Relaxed structures: Ge2ZrF8

In Ge2ZrF8, one F atom in 32 (site 3 of 3) was replaced by O or Cl. All runs used one cell of 44 atoms, in which the atoms and the lattice relaxed.

O substituting for F (site 3 of 3) in Ge2ZrF8 (C2/m), 1 in 32, spin-polarized, relaxed in r2SCAN+rVV10 (doubtful: the cells may differ in a second way, such as a distortion that only some of them made, so their differences needn't come from the stated change):
44
Lattice="-1.9307 7.6665 5.4122 -0.6551 -6.5809 4.2331 9.4252 -0.8678 0.3292" pbc="T T T"
F 3.562 -0.956 0.541
Zr 9.211 -0.689 0.487
Ge 5.548 -0.855 1.268
F 0.442 -1.141 1.398
F 7.463 -0.367 1.533
F 5.166 1.273 1.615
Ge 7.61 -3.77 3.402
F 3.45 -2.383 3.354
F 5.65 -4.127 3.545
F -0.001 0.68 3.544
F 2.915 -5.17 3.613
Ge 2.388 0.151 3.658
F 2.645 4.777 3.944
F 6.87 -1.496 4.012
F 7.068 1.416 3.98
Ge 6.955 3.436 4.015
F 0.514 -2.448 4.181
F 2.404 2.026 4.225
F 5.008 3.238 4.189
F 4.275 0.138 4.598
Zr 3.984 -3.699 4.684
F -0.061 4.68 4.89
Zr 7.866 -0.163 5.063
F 7.563 -3.954 5.237
F 0.16 -4.875 5.275
F 1.896 -0.306 5.338
Zr 3.304 3.609 5.354
F 2.326 -3.461 5.798
F 4.917 -2.403 5.812
F -0.6 2.197 5.83
Ge 0.275 -2.914 5.903
F 6.959 3.235 5.874
F -0.926 -0.555 6.076
F 6.21 0.225 6.306
O 3.976 5.091 6.442
Ge 4.276 0.009 6.491
F 4.117 2.007 6.458
F 1.645 3.425 6.463
Ge -0.461 4.069 6.536
Ge 0.845 0.644 8.355
F -1.121 1.008 8.653
F 5.997 1.876 8.817
F 5.712 -0.889 8.958
F 3.184 0.794 9.234

O substituting for F (site 3 of 3) in Ge2ZrF8 (C2/m), 1 in 32, spin-polarized, relaxed in rVV10 (doubtful: the cells may differ in a second way, such as a distortion that only some of them made, so their differences needn't come from the stated change):
44
Lattice="-1.9563 7.6889 5.2724 -0.8807 -6.7871 4.3112 9.6465 -0.719 0.1407" pbc="T T T"
Zr 9.491 -0.555 0.257
F 3.683 -0.834 0.511
Ge 5.735 -0.758 1.12
F 7.732 -0.283 1.334
F 0.503 -1.231 1.369
F 5.332 1.429 1.462
Ge 7.568 -3.727 3.272
F 3.214 -2.373 3.326
F 2.787 -5.196 3.501
F 5.542 -4.089 3.478
Ge 2.324 0.113 3.534
F -0.008 0.524 3.578
F 7.057 -1.519 3.843
F 7.28 1.412 3.757
Ge 7.042 3.555 3.798
F 2.545 4.929 3.784
F 4.992 3.353 3.949
F 2.355 2.11 4.022
F 0.257 -2.623 4.111
F 4.354 0.154 4.348
Zr 3.833 -3.75 4.619
F -0.273 4.586 4.645
Zr 8.036 -0.108 4.908
Zr 3.302 3.666 5.142
F 7.571 -3.965 5.202
F -0.018 -5.158 5.414
F 2.004 -0.28 5.355
F 4.822 -2.385 5.704
F 7.012 3.299 5.717
F 2.22 -3.543 5.793
Ge -0.001 -3.022 5.923
F -0.637 2.033 5.918
F -0.917 -0.754 6.07
F 6.37 0.17 6.125
O 4.094 5.152 6.228
Ge 4.312 -0.015 6.285
F 4.102 2.095 6.273
F 1.637 3.573 6.289
Ge -0.54 4.127 6.446
Ge 0.733 0.503 8.162
F -1.329 0.802 8.531
F 5.998 1.802 8.547
F 5.696 -1.021 8.703
F 3.059 0.657 8.93

Cl substituting for F (site 3 of 3) in Ge2ZrF8 (C2/m), 1 in 32, relaxed in r2SCAN+rVV10 (doubtful: the cells may differ in a second way, such as a distortion that only some of them made, so their differences needn't come from the stated change):
44
Lattice="-0.6293 6.7758 4.3299 -1.9247 -7.8525 5.5206 9.4486 0.8568 0.3795" pbc="T T T"
F 3.764 0.589 0.597
F 0.986 1.731 1.148
F 1.157 -1.144 1.16
F 8.105 1.004 1.566
Ge 6.056 0.63 1.651
Cl 4.816 -1.992 2.084
F 2.668 1.79 3.536
Ge 2.466 -0.256 3.582
F 5.087 3.45 3.553
Ge 7.514 3.986 3.643
F 2.525 4.682 3.683
F 0.544 0.003 3.774
F 7.692 -0.794 3.998
Ge 6.681 -3.456 4.219
F 2.051 -2.629 4.233
F -0.087 3.04 4.224
F 2.228 -5.487 4.253
F 4.609 -3.966 4.312
F 7.429 2.063 4.303
Zr 3.493 3.299 4.665
F -0.597 -4.282 4.825
F 6.804 -5.343 4.869
F 4.904 -0.712 4.868
Zr -1.163 -0.393 4.954
F 7.034 4.532 5.277
Zr 2.94 -3.904 5.434
Zr -1.635 -7.707 5.494
F 2.507 -0.073 5.472
F 4.435 1.747 5.686
F 6.429 -2.938 5.929
F 1.82 2.858 5.902
F -0.142 -1.704 5.995
F -0.33 1.19 6.1
Ge -0.082 3.152 6.135
F 3.952 -5.343 6.523
Ge 4.393 -0.104 6.467
F 6.743 0.435 6.545
F 1.285 -4.299 6.595
Ge -0.73 -4.095 6.645
F 3.528 -2.531 6.665
F -0.64 -0.52 8.644
Ge 1.39 -0.721 8.658
F 6.526 -1.425 8.98
F 3.689 -0.923 9.77

Cl substituting for F (site 3 of 3) in Ge2ZrF8 (C2/m), 1 in 32, relaxed in rVV10 (doubtful: the cells may differ in a second way, such as a distortion that only some of them made, so their differences needn't come from the stated change):
44
Lattice="-0.7606 6.8922 4.3378 -2.0244 -7.8838 5.4125 9.6999 0.8129 0.2219" pbc="T T T"
F 3.869 0.602 0.612
F 1.161 -1.233 1.113
F 0.921 1.692 1.155
F 8.305 0.852 1.389
Ge 6.184 0.517 1.546
Cl 4.91 -1.962 2.011
F 2.811 1.851 3.388
Ge 2.486 -0.349 3.539
F 5.172 3.616 3.525
Ge 7.515 4.112 3.477
F 2.575 4.802 3.589
F 0.444 -0.081 3.714
F 7.75 -0.883 3.786
Ge 6.844 -3.416 4.001
F 7.503 1.991 3.994
F 2.29 -5.459 4.087
F 2.093 -2.573 4.109
F -0.193 3.119 4.073
F 4.68 -3.948 4.189
F 6.919 -5.451 4.546
F -0.694 -4.271 4.628
F 4.877 -0.593 4.612
Zr 3.508 3.34 4.579
Zr -1.292 -0.346 4.853
Zr 3.003 -3.925 5.313
F 7.199 4.519 5.269
Zr -1.768 -7.742 5.371
F 2.492 -0.043 5.468
F 4.501 1.899 5.701
F 6.643 -2.946 5.817
F 1.815 2.951 5.772
F -0.33 -1.753 5.936
F -0.503 1.21 6.027
Ge -0.176 3.284 6.027
F 6.83 0.379 6.303
F 3.999 -5.328 6.45
F 1.305 -4.215 6.442
Ge 4.519 -0.111 6.365
Ge -0.813 -4.015 6.52
F 3.644 -2.489 6.524
Ge 1.248 -0.684 8.519
F -0.884 -0.521 8.525
F 6.447 -1.439 8.71
F 3.509 -0.876 9.454
